Computed properties of Ca3Ir4Sn4 (I-43m)

The starting structure is a calculated one from the Alexandria database (agm002141956).

The geometry is from r2SCAN (our DFT code, 500 eV cutoff) under symmetry constraints. Single-point runs followed with the hybrid HSE06 (our DFT code). Values from PBEsol (our DFT code) and the machine-learned potential SevenNet-l3i5 follow a separate relaxation.

Computing times, on virtual CPUs of a shared Intel Xeon server
Method | k-points | One run
r2SCAN (our DFT code) | 6×6×6 | 3 min on 1 CPU
r2SCAN (VASP) | 6×6×6 | not given
PBEsol (our DFT code) | 6×6×6 | 2.2 min on 1 CPU
r2SCAN+SOC (our DFT code) | 6×6×6 | 4.9 min on 2 CPUs
HSE06 (our DFT code) | 6×6×6 | 3.1 min on 12 CPUs
HSEsol (our DFT code) | 6×6×6 | 1.9 min on 12 CPUs
SevenNet-l3i5 | n/a | under 1 s on 1 CPU
One run is the wall time to compute the 11-atom cell from scratch, at fixed geometry with those k-points, plus any analysis of its bands, orbitals and charges, which differs between methods.

HSE06 tends to make a metal's bands too wide and its moments too large, so a GGA is often nearer to measurement. The density of states is a broadened average over interpolated bands, and can be 20% or more from the value at the Fermi level itself.

The crystal is cubic (I-43m). Its primitive cell in extended XYZ format, in Å:
11
Lattice="-4.0023 4.0022 -4.0022 -4.0023 -4.0022 4.0022 4.0023 4.0022 4.0022" pbc="T T T"
Ca 0 0 4.002
Ca 0 4.002 0
Ca -4.002 0 0
Sn -2.461 2.461 2.461
Sn -1.541 1.541 -1.541
Sn -6.463 1.541 1.541
Sn -1.541 -1.541 1.541
Ir -1.009 1.009 1.009
Ir -2.994 2.993 -2.993
Ir -5.011 2.993 2.993
Ir -2.994 -2.993 2.993

Property | r2SCAN | HSE06 | PBEsol | SevenNet-l3i5
Formation energy (eV/atom) | −0.557 | n/a | −0.483 | −0.503
Volume per atom (Å³) | 23.31 | n/a | 23.02 | 23.99
Bulk modulus (GPa) | n/a | n/a | 111 | 95
Density of states within 0.4 eV of E_F (states/eV per atom) | 0.45 | 0.40 | 0.47 | n/a
Shear modulus (GPa) | n/a | n/a | 28 | 13
Debye temperature from elasticity (K) | n/a | n/a | 208 | 143
Highest phonon at Γ (cm⁻¹) | n/a | n/a | 267 | 243

It has no band gap in r2SCAN. It has none in HSE06 or HSEsol either.

At 0 K, PBEsol finds no imaginary vibration at the zone centre, though SevenNet-l3i5 finds a vibration that is very soft or unstable.